Mg2Cd3S4Se (Imm2)

Mg2Cd3S4Se was modelled from Mg2Pb3S4Se (Imm2; itself made from PbS by substitution) by replacing Pb by Cd.

The geometry is from PBEsol (GPAW, 550 eV cutoff) under symmetry constraints. Single-point runs followed with the hybrid HSE06@PBE (GPAW). Values from the machine-learned potential PET-OMat-S follow a separate relaxation.

Computing times, on virtual CPUs of a shared server
Method | k-points | One run
PBEsol (GPAW) | 6×6×6 | 4.3 min on 8 CPUs
HSE06@PBE (GPAW) | 4×4×4 | 18 min on 8 CPUs
PET-OMat-S | n/a | under 1 s on 1 CPU
One run is the wall time to compute the 10-atom cell from scratch, at fixed geometry with those k-points, plus any analysis of its bands, orbitals and charges, which differs between methods.

The formation energy's elemental references include the S8 molecule.

Property | Method and value
Band gap (eV) | PBEsol gives 0.33, HSE06@PBE gives 1.29
Formation energy (eV/atom) | PBEsol gives −0.883, PET-OMat-S gives −0.837
Volume per atom (Å³) | PBEsol gives 19.36, PET-OMat-S gives 20.33
Bulk modulus (GPa) | PET-OMat-S gives 69
Harmonic-mean electron mass (m_e) | PBEsol gives 0.292
Harmonic-mean hole mass (m_e) | PBEsol gives 0.45

In PBEsol the gap is indirect; the valence edge is mainly S p and Se p; the conduction edge is mainly Cd s.

At 0 K, PET-OMat-S finds no imaginary vibration in a supercell of 80 atoms.

Orthorhombic, Imm2 (No. 44), with a = 3.793 Å, b = 5.372 Å, c = 19.007 Å
Mg 2a (0, 0, 0.2082), 2a (0, 0, 0.3996)
S 2b (1/2, 0, 0.4943), 2b (0, 1/2, 0.2006), 2b (1/2, 0, 0.3023), 2b (0, 1/2, 0.3982)
Se 2b (1/2, 0, 0.1044)
Cd 2a (0, 0, 0.9962), 2a (0, 0, 0.5978), 2a (0, 0, 0.7983)